Crystal record: PtPdAgB (R3m)

The starting structure is a calculated one from the Alexandria database (agm005201977).

Method
The geometry is from r2SCAN (our DFT code, 500 eV cutoff) under symmetry constraints. Single-point runs followed with the hybrid HSE06 (our DFT code). Values from PBEsol (our DFT code) and the machine-learned potential PET-OMAD-S follow a separate relaxation.

Computing times, on virtual CPUs of a shared AMD EPYC server
Method | k-points | One run
r2SCAN (our DFT code) | 15×15×15 | 2 min on 1 CPU
r2SCAN (VASP) | 15×15×15 | not given
PBEsol (our DFT code) | 15×15×15 | 60 s on 1 CPU
MGGAC (VASP) | 15×15×15 | not given
r2SCAN+SOC (our DFT code) | 15×15×15 | 1.8 min on 2 CPUs
HSE06 (our DFT code) | 14×14×14 | 34 s on 16 CPUs
PET-OMAD-S | n/a | under 1 s on 1 CPU
One run is the wall time to compute the 4-atom cell from scratch, at fixed geometry with those k-points, plus any analysis of its bands, orbitals and charges, which differs between methods.

The Fermi velocity is from interpolated bands, which at times puts it 10 to 20% too low. HSE06 tends to make a metal's bands too wide and its moments too large, so a GGA is often nearer to measurement. The density of states is a broadened average over interpolated bands, and can be 20% or more from the value at the Fermi level itself.

Structure
data_PtPdAgB
_symmetry_space_group_name_H-M 'R3m'
_symmetry_Int_Tables_number 160
_cell_length_a 3.134
_cell_length_b 3.134
_cell_length_c 20.223
_cell_angle_alpha 90
_cell_angle_beta 90
_cell_angle_gamma 120
loop_
_atom_site_label
_atom_site_fract_x
_atom_site_fract_y
_atom_site_fract_z
B1 0 0 0.3941
Pd1 0 0 0
Ag1 0 0 0.2244
Pt1 0 0 0.7792

Properties
Property | r2SCAN | HSE06 | PBEsol | PET-OMAD-S
Formation energy (eV/atom) | −0.159 | n/a | −0.142 | −0.141
Volume per atom (Å³) | 14.34 | n/a | 13.91 | 13.78
Bulk modulus (GPa) | n/a | n/a | 151 | 129
Density of states at E_F (states/eV per atom) | 0.21 | 0.17 | 0.22 | n/a
Shear modulus (GPa) | n/a | n/a | 34 | 13
Debye temperature from elasticity (K) | n/a | n/a | 229 | 145
Highest phonon at Γ (cm⁻¹) | n/a | n/a | 515 | 505
Mean Fermi velocity (10⁵ m/s) | 7.8 | 9.1 | 7.6 | n/a

It has no band gap in r2SCAN. It has none in HSE06 either.

Stability
At 0 K, PBEsol finds no imaginary vibration at the zone centre.